Relaxed structures: Nb2Co3Zn2

In Nb2Co3Zn2, the spins of the Co atoms were started parallel, alternating in sign from one plane of Co to the next, or absent. Indices refer to the conventional cell of the ordered crystal (R-3m). The atoms, the lattice and the sizes of the moments relaxed in each state.

Nb2Co3Zn2 (R-3m), spins ferromagnetic, relaxed in r2SCAN-L (VASP):
{"group": "R-3m", "cell": {"a": 4.232, "c": 19.131}, "sites": [["Co", "3a", 0, 0, 0], ["Co", "6c", 0, 0, 0.2604], ["Nb", "6c", 0, 0, 0.388], ["Zn", "6c", 0, 0, 0.1332]]}

Nb2Co3Zn2 (R-3m), spins ferromagnetic, relaxed in r2SCAN (VASP):
{"group": "R-3m", "cell": {"a": 4.221, "c": 19.018}, "sites": [["Co", "3a", 0, 0, 0], ["Co", "6c", 0, 0, 0.2605], ["Nb", "6c", 0, 0, 0.3881], ["Zn", "6c", 0, 0, 0.1331]]}

Nb2Co3Zn2 (started in R-3m), spins alternating (10-10) planes, relaxed in PBEsol (VASP):
{"group": "C2/m", "cell": {"a": 7.231, "b": 4.176, "c": 6.77, "beta": 110.76}, "sites": [["Co", "2a", 0, 0, 0], ["Co", "4i", 0.239, 0.5, 0.2174], ["Nb", "4i", 0.1122, 0.5, 0.8354], ["Zn", "4i", 0.133, 0, 0.4003]]}

Nb2Co3Zn2 (R-3m), no spin, relaxed in PBEsol (VASP):
{"group": "R-3m", "cell": {"a": 4.172, "c": 19.002}, "sites": [["Co", "3a", 0, 0, 0], ["Co", "6c", 0, 0, 0.261], ["Nb", "6c", 0, 0, 0.3882], ["Zn", "6c", 0, 0, 0.1336]]}

Nb2Co3Zn2 (R-3m), no spin, relaxed in r2SCAN-L (VASP):
{"group": "R-3m", "cell": {"a": 4.207, "c": 19.224}, "sites": [["Co", "3a", 0, 0, 0], ["Co", "6c", 0, 0, 0.2608], ["Nb", "6c", 0, 0, 0.3879], ["Zn", "6c", 0, 0, 0.1336]]}

Nb2Co3Zn2 (R-3m), no spin, relaxed in r2SCAN (VASP):
{"group": "R-3m", "cell": {"a": 4.19, "c": 19.133}, "sites": [["Co", "3a", 0, 0, 0], ["Co", "6c", 0, 0, 0.2613], ["Nb", "6c", 0, 0, 0.3883], ["Zn", "6c", 0, 0, 0.1341]]}
